Relaxed structures: SrPd2Al

In SrPd2Al, one Sr atom in 8 was replaced by Ca, Ba or La. All runs used one cell of 32 atoms, in which the atoms and the lattice relaxed.

SrPd2Al (R-3m), relaxed in r2SCAN:
{"group": "R-3m", "cell": {"a": 4.347, "c": 16.223}, "sites": [["Al", "3b", 0, 0, 0.5], ["Pd", "6c", 0, 0, 0.1999], ["Sr", "3a", 0, 0, 0]]}

SrPd2Al (R-3m), relaxed in PBEsol:
{"group": "R-3m", "cell": {"a": 4.325, "c": 15.946}, "sites": [["Al", "3b", 0, 0, 0.5], ["Pd", "6c", 0, 0, 0.2006], ["Sr", "3a", 0, 0, 0]]}

Ca substituting for Sr in SrPd2Al (R-3m), 1 in 8, relaxed in r2SCAN:
{"group": "R-3m", "cell": {"a": 8.685, "c": 32.177}, "sites": [["Al", "6c", 0, 0, 0.2505], ["Al", "18h", 0.0008, 0.5004, 0.7491], ["Ca", "3a", 0, 0, 0], ["Pd", "6c", 0, 0, 0.0984], ["Pd", "6c", 0, 0, 0.4002], ["Pd", "18h", 0.0005, 0.5003, 0.6012], ["Pd", "18h", 0.0009, 0.5005, 0.9002], ["Sr", "3b", 0, 0, 0.5], ["Sr", "9d", 0, 0.5, 0.5], ["Sr", "9e", 0, 0.5, 0]]}

Ca substituting for Sr in SrPd2Al (R-3m), 1 in 8, relaxed in PBEsol:
{"group": "R-3m", "cell": {"a": 8.645, "c": 31.608}, "sites": [["Al", "6c", 0, 0, 0.2506], ["Al", "18h", 0.0006, 0.5003, 0.7491], ["Ca", "3a", 0, 0, 0], ["Pd", "6c", 0, 0, 0.0987], ["Pd", "6c", 0, 0, 0.3998], ["Pd", "18h", 0.0005, 0.5002, 0.6016], ["Pd", "18h", 0.0009, 0.5004, 0.8998], ["Sr", "3b", 0, 0, 0.5], ["Sr", "9d", 0, 0.5, 0.5], ["Sr", "9e", 0, 0.5, 0]]}

Ba substituting for Sr in SrPd2Al (R-3m), 1 in 8, relaxed in r2SCAN:
{"group": "R-3m", "cell": {"a": 8.704, "c": 32.684}, "sites": [["Al", "6c", 0, 0, 0.2494], ["Al", "18h", 0.0013, 0.5007, 0.249], ["Ba", "3a", 0, 0, 0], ["Pd", "6c", 0, 0, 0.1015], ["Pd", "6c", 0, 0, 0.3999], ["Pd", "18h", 0.0002, 0.5001, 0.4012], ["Pd", "18h", 0.0007, 0.5004, 0.1001], ["Sr", "3b", 0, 0, 0.5], ["Sr", "9d", 0, 0.5, 0.5], ["Sr", "9e", 0, 0.5, 0]]}

Ba substituting for Sr in SrPd2Al (R-3m), 1 in 8, relaxed in PBEsol:
{"group": "R-3m", "cell": {"a": 8.658, "c": 32.116}, "sites": [["Al", "6c", 0, 0, 0.2494], ["Al", "18h", 0.001, 0.5005, 0.249], ["Ba", "3a", 0, 0, 0], ["Pd", "6c", 0, 0, 0.1019], ["Pd", "6c", 0, 0, 0.3996], ["Pd", "18h", 0.0001, 0.5, 0.5993], ["Pd", "18h", 0.0005, 0.5002, 0.1004], ["Sr", "3b", 0, 0, 0.5], ["Sr", "9d", 0, 0.5, 0.5], ["Sr", "9e", 0, 0.5, 0]]}

La substituting for Sr in SrPd2Al (R-3m), 1 in 8, relaxed in r2SCAN:
{"group": "R-3m", "cell": {"a": 8.696, "c": 32.104}, "sites": [["Al", "6c", 0, 0, 0.2498], ["Al", "18h", 0.0003, 0.5001, 0.7492], ["La", "3a", 0, 0, 0], ["Pd", "6c", 0, 0, 0.1001], ["Pd", "6c", 0, 0, 0.4004], ["Pd", "18h", 0.0017, 0.5008, 0.9004], ["Pd", "18h", 0.0029, 0.5015, 0.6019], ["Sr", "3b", 0, 0, 0.5], ["Sr", "9d", 0, 0.5, 0.5], ["Sr", "9e", 0, 0.5, 0]]}

La substituting for Sr in SrPd2Al (R-3m), 1 in 8, relaxed in PBEsol:
{"group": "R-3m", "cell": {"a": 8.657, "c": 31.486}, "sites": [["Al", "6c", 0, 0, 0.25], ["Al", "18h", 0.0001, 0.5, 0.7492], ["La", "3a", 0, 0, 0], ["Pd", "6c", 0, 0, 0.1002], ["Pd", "6c", 0, 0, 0.4], ["Pd", "18h", 0.0018, 0.5009, 0.9], ["Pd", "18h", 0.0029, 0.5015, 0.6025], ["Sr", "3b", 0, 0, 0.5], ["Sr", "9d", 0, 0.5, 0.5], ["Sr", "9e", 0, 0.5, 0]]}
